Relaxed structures: CuSnBiSe3

One point defect at a time was put into CuSnBiSe3: Sn vacancy; Cu-on-Sn antisite; Bi vacancy. The perfect cell has 24 atoms. Its lattice was held, and the atoms relaxed.

CuSnBiSe3 (P21/m), relaxed in r2SCAN (our DFT code):
{"group": "P2_1/m", "cell": {"a": 8.47, "b": 4.075, "c": 9.321, "beta": 102.06}, "sites": [["Bi", "2e", 0.1596, 0.75, 0.1544], ["Cu", "2e", 0.4275, 0.25, 0.4318], ["Se", "2e", 0.0773, 0.75, 0.835], ["Se", "2e", 0.2691, 0.75, 0.4803], ["Se", "2e", 0.4204, 0.25, 0.159], ["Sn", "2e", 0.3407, 0.25, 0.7236]]}

CuSnBiSe3 (P21/m), relaxed in r2SCAN+rVV10 (our DFT code):
{"group": "P2_1/m", "cell": {"a": 8.308, "b": 4.059, "c": 9.121, "beta": 100.85}, "sites": [["Bi", "2e", 0.1683, 0.75, 0.151], ["Cu", "2e", 0.4303, 0.25, 0.4275], ["Se", "2e", 0.0821, 0.75, 0.83], ["Se", "2e", 0.2662, 0.75, 0.4824], ["Se", "2e", 0.4189, 0.25, 0.1498], ["Sn", "2e", 0.3244, 0.25, 0.7271]]}

CuSnBiSe3 (P21/m), relaxed in LDA (CP2K):
{"group": "P2_1/m", "cell": {"a": 8.295, "b": 4.018, "c": 8.86, "beta": 99.75}, "sites": [["Bi", "2e", 0.1658, 0.75, 0.1506], ["Cu", "2e", 0.4307, 0.25, 0.4283], ["Se", "2e", 0.0867, 0.75, 0.8256], ["Se", "2e", 0.2692, 0.75, 0.4876], ["Se", "2e", 0.4125, 0.25, 0.1435], ["Sn", "2e", 0.3305, 0.25, 0.7362]]}

A neutral Sn vacancy in CuSnBiSe3 (P21/m), 24-atom cell, spin-polarized, relaxed in r2SCAN (our DFT code):
23
Lattice="0 -8.1496 0 8.4697 0 -0.1144 -1.8245 4.0748 9.1406" pbc="T T T"
Se 3.185 -7.089 1.138
Se 3.185 -3.098 1.138
Se 7.464 -7.147 1.31
Se 7.464 -3.04 1.31
Bi 1.078 -1.019 1.422
Bi 1.17 -5.094 1.462
Sn 5.496 -1.019 1.639
Se 1.426 -1.019 4.247
Se 1.483 -5.094 4.288
Cu 2.71 -3.031 4.263
Cu 2.71 0.993 4.263
Cu 3.95 -5.094 4.632
Se 5.124 -3.043 4.59
Se 5.124 1.005 4.59
Cu 3.85 -1.019 5.133
Se -0.882 3.056 7.427
Bi 5.625 -3.06 7.512
Se -0.857 -1.019 7.474
Bi 5.625 1.023 7.512
Sn 1.434 -3.033 7.571
Se 3.375 -1.019 7.603
Sn 1.434 0.996 7.571
Se 3.406 3.056 7.882

A neutral Sn vacancy in CuSnBiSe3 (P21/m), 24-atom cell, spin-polarized, relaxed in PBEsol (our DFT code):
23
Lattice="0 -8.0689 0 8.3488 0 0.0571 -1.6181 4.0344 8.7943" pbc="T T T"
Se 3.173 -7.048 1.174
Se 3.173 -3.038 1.174
Bi 1.09 -5.043 1.445
Bi 1.065 -1.009 1.382
Se 7.337 -7.049 1.458
Se 7.337 -3.037 1.458
Sn 5.229 -1.009 1.814
Cu 2.762 -2.999 4.117
Cu 2.762 0.981 4.117
Se 1.478 -1.009 4.229
Se 1.527 -5.043 4.284
Se 5.171 -3.005 4.429
Se 5.171 0.988 4.429
Cu 3.979 -5.043 4.639
Cu 3.921 -1.009 5.045
Sn 1.557 -3.023 7.209
Se -0.569 -1.009 7.211
Sn 1.557 1.006 7.209
Se -0.601 3.026 7.155
Bi 5.678 -3.012 7.38
Bi 5.678 0.994 7.38
Se 3.563 -1.009 7.515
Se 3.597 3.026 7.604

A neutral Sn vacancy in CuSnBiSe3 (P21/m), 24-atom cell, spin-polarized, relaxed in r2SCAN+rVV10 (our DFT code):
23
Lattice="0 -8.1172 0 8.308 0 -0.0222 -1.6926 4.0586 8.9625" pbc="T T T"
Se 3.168 -7.067 1.164
Se 3.168 -3.079 1.164
Se 7.303 -7.095 1.4
Se 7.303 -3.052 1.4
Bi 1.056 -1.015 1.42
Bi 1.088 -5.073 1.482
Sn 5.259 -1.015 1.747
Cu 2.692 -3.021 4.213
Se 1.408 -1.015 4.233
Cu 2.692 0.992 4.213
Se 1.456 -5.073 4.283
Se 5.129 -3.039 4.517
Se 5.129 1.01 4.517
Cu 3.936 -5.073 4.576
Cu 3.863 -1.015 5.027
Se -0.681 -1.015 7.32
Se -0.703 3.044 7.276
Sn 1.466 -3.029 7.412
Bi 5.586 -3.041 7.442
Sn 1.466 1 7.412
Bi 5.586 1.012 7.442
Se 3.45 -1.015 7.518
Se 3.476 3.044 7.754

A neutral Sn vacancy in CuSnBiSe3 (P21/m), 24-atom cell, spin-polarized, relaxed in LDA (CP2K):
23
Lattice="0 -8.0364 0 8.2946 0 0.0791 -1.5836 4.0182 8.7178" pbc="T T T"
Se 3.151 -7.012 1.204
Se 3.151 -3.033 1.204
Bi 1.078 -5.023 1.448
Bi 1.051 -1.005 1.364
Se 7.269 -7.03 1.472
Se 7.269 -3.016 1.472
Sn 5.206 -1.005 1.856
Cu 2.735 -2.998 4.127
Cu 2.735 0.989 4.127
Se 1.475 -5.023 4.241
Se 1.451 -1.005 4.166
Se 5.16 -3.019 4.4
Se 5.16 1.01 4.4
Cu 3.922 -5.023 4.777
Cu 3.925 -1.005 4.912
Se -0.573 3.014 7.03
Se -0.538 -1.005 7.091
Sn 1.618 -3.001 7.219
Sn 1.618 0.992 7.219
Bi 5.722 -3.004 7.326
Bi 5.722 0.994 7.326
Se 3.543 -1.005 7.376
Se 3.575 3.014 7.451

A neutral Cu-on-Sn antisite in CuSnBiSe3 (P21/m), 24-atom cell, spin-polarized, relaxed in r2SCAN (our DFT code):
24
Lattice="0 -8.1496 0 8.4697 0 -0.1144 -1.8245 4.0748 9.1406" pbc="T T T"
Se 7.634 -7.186 1.347
Bi 1.138 -5.094 1.347
Se 7.634 -3.001 1.347
Bi 1.136 -1.019 1.367
Se 3.476 -6.95 1.486
Se 3.476 -3.237 1.486
Sn 5.131 -1.019 2.351
Cu 4.329 -5.094 2.925
Cu 2.787 -3.07 3.918
Cu 2.787 1.033 3.918
Se 1.442 -1.019 4.291
Se 1.291 -5.094 4.356
Se 5.193 -3.207 4.584
Se 5.193 1.169 4.584
Cu 3.946 -1.019 4.978
Cu 3.611 -5.094 5.344
Sn 1.592 -3.06 6.587
Sn 1.592 1.022 6.587
Se 3.444 -1.019 7.466
Bi 5.615 -3.08 7.57
Se -0.848 -1.019 7.569
Bi 5.615 1.043 7.57
Se -0.827 3.056 7.561
Se 3.358 3.056 7.776

A neutral Cu-on-Sn antisite in CuSnBiSe3 (P21/m), 24-atom cell, spin-polarized, relaxed in PBEsol (our DFT code) (doubtful):
24
Lattice="0 -8.0689 0 8.3488 0 0.0571 -1.6181 4.0344 8.7943" pbc="T T T"
Se 3.401 -6.894 1.34
Bi 1.117 -5.043 1.347
Se 3.401 -3.192 1.34
Bi 1.197 -1.009 1.347
Se 7.48 -7.119 1.478
Se 7.48 -2.967 1.478
Sn 5.14 -1.009 2.158
Cu 4.224 -5.043 2.833
Cu 2.771 -3.043 3.854
Cu 2.771 1.026 3.854
Se 1.335 -5.043 4.306
Se 1.478 -1.009 4.251
Se 5.16 -3.184 4.428
Se 5.16 1.167 4.428
Cu 3.953 -1.009 4.864
Cu 3.639 -5.043 5.253
Sn 1.657 -3.007 6.646
Sn 1.657 0.99 6.646
Se -0.521 -1.009 7.233
Se -0.465 3.026 7.236
Bi 5.713 -3.052 7.405
Se 3.694 -1.009 7.391
Bi 5.713 1.034 7.405
Se 3.613 3.026 7.698

A neutral Cu-on-Sn antisite in CuSnBiSe3 (P21/m), 24-atom cell, spin-polarized, relaxed in r2SCAN+rVV10 (our DFT code):
24
Lattice="0 -8.1172 0 8.308 0 -0.0222 -1.6926 4.0586 8.9625" pbc="T T T"
Bi 1.162 -5.073 1.311
Bi 1.162 -1.015 1.342
Se 7.473 -7.155 1.445
Se 3.451 -6.918 1.432
Se 3.451 -3.228 1.432
Se 7.473 -2.992 1.445
Sn 5.142 -1.015 2.305
Cu 4.323 -5.073 2.884
Cu 2.789 -3.057 3.856
Cu 2.789 1.028 3.856
Se 1.271 -5.073 4.319
Se 1.44 -1.015 4.267
Se 5.174 -3.202 4.537
Se 5.174 1.173 4.537
Cu 3.927 -1.015 4.948
Cu 3.581 -5.073 5.299
Sn 1.503 -3.05 6.526
Sn 1.503 1.021 6.526
Se -0.688 -1.015 7.384
Se 3.488 -1.015 7.45
Se -0.649 3.044 7.404
Bi 5.523 -3.065 7.516
Bi 5.523 1.036 7.516
Se 3.402 3.044 7.746

A neutral Bi vacancy in CuSnBiSe3 (P21/m), 24-atom cell, relaxed in r2SCAN (our DFT code):
23
Lattice="0 -8.1496 0 8.4697 0 -0.1144 -1.8245 4.0748 9.1406" pbc="T T T"
Sn 5.136 -1.019 1.204
Bi 0.934 -1.019 1.516
Se 3.233 -7.295 1.562
Se 7.069 -7.338 1.573
Sn 5.146 -5.094 1.564
Se 3.233 -2.892 1.562
Se 7.069 -2.85 1.573
Cu 2.919 -3.043 4.051
Cu 2.919 1.006 4.051
Se 1.628 -5.094 4.433
Se 1.599 -1.019 4.501
Cu 4.093 -5.094 4.807
Se 5.359 -3.045 4.822
Se 5.359 1.008 4.822
Cu 4.093 -1.019 4.877
Sn 1.423 -3.118 6.685
Sn 1.423 1.081 6.685
Bi 5.622 -2.953 7.643
Bi 5.622 0.915 7.643
Se 3.265 3.056 7.708
Se -0.882 3.056 7.787
Se 3.289 -1.019 7.9
Se -0.917 -1.019 7.973

A neutral Bi vacancy in CuSnBiSe3 (P21/m), 24-atom cell, relaxed in PBEsol (our DFT code):
23
Lattice="0 -8.0689 0 8.3488 0 0.0571 -1.6181 4.0344 8.7943" pbc="T T T"
Sn 5.089 -1.009 1.303
Se 3.176 -7.18 1.446
Se 3.176 -2.906 1.446
Bi 0.946 -1.009 1.486
Se 7.028 -7.224 1.672
Se 7.028 -2.862 1.672
Sn 5.072 -5.043 1.79
Cu 2.899 -3.011 3.931
Cu 2.899 0.994 3.931
Se 1.637 -5.043 4.339
Se 1.585 -1.009 4.41
Se 5.336 -2.997 4.647
Se 5.336 0.98 4.647
Cu 4.081 -5.043 4.705
Cu 4.042 -1.009 4.844
Sn 1.544 -3.066 6.643
Sn 1.544 1.049 6.643
Se -0.627 3.026 7.409
Bi 5.724 -2.917 7.498
Bi 5.724 0.9 7.498
Se 3.531 3.026 7.455
Se -0.613 -1.009 7.747
Se 3.493 -1.009 7.709

A neutral Bi vacancy in CuSnBiSe3 (P21/m), 24-atom cell, relaxed in r2SCAN+rVV10 (our DFT code):
23
Lattice="0 -8.1172 0 8.308 0 -0.0222 -1.6926 4.0586 8.9625" pbc="T T T"
Sn 5.069 -1.015 1.257
Se 3.179 -7.239 1.503
Se 3.179 -2.908 1.503
Bi 0.932 -1.015 1.505
Se 6.994 -7.287 1.644
Se 6.994 -2.86 1.644
Sn 5.058 -5.073 1.699
Cu 2.866 -3.032 3.99
Cu 2.866 1.003 3.99
Se 1.583 -5.073 4.361
Se 1.542 -1.015 4.447
Cu 4.062 -5.073 4.734
Se 5.316 -3.018 4.751
Cu 4.031 -1.015 4.82
Se 5.316 0.989 4.751
Sn 1.429 -3.107 6.641
Sn 1.429 1.078 6.641
Bi 5.598 -2.928 7.576
Bi 5.598 0.899 7.576
Se -0.733 3.044 7.582
Se 3.358 3.044 7.587
Se 3.347 -1.015 7.836
Se -0.734 -1.015 7.88

A neutral Bi vacancy in CuSnBiSe3 (P21/m), 24-atom cell, relaxed in LDA (CP2K):
23
Lattice="0 -8.0364 0 8.2946 0 0.0791 -1.5836 4.0182 8.7178" pbc="T T T"
Sn 5.02 -1.005 1.3
Se 3.126 -7.149 1.449
Se 3.126 -2.897 1.449
Bi 0.902 -1.005 1.487
Se 6.941 -7.19 1.696
Sn 5.001 -5.023 1.714
Se 6.941 -2.855 1.696
Cu 2.92 -2.998 3.933
Cu 2.92 0.989 3.933
Se 1.653 -5.023 4.301
Se 1.598 -1.005 4.391
Cu 4.122 -5.023 4.624
Se 5.374 -2.985 4.618
Se 5.374 0.975 4.618
Cu 4.079 -1.005 4.761
Sn 1.555 -3.06 6.595
Sn 1.555 1.051 6.595
Se -0.612 3.014 7.354
Se 3.518 3.014 7.399
Bi 5.711 -2.909 7.458
Bi 5.711 0.9 7.458
Se 3.479 -1.005 7.619
Se -0.599 -1.005 7.775
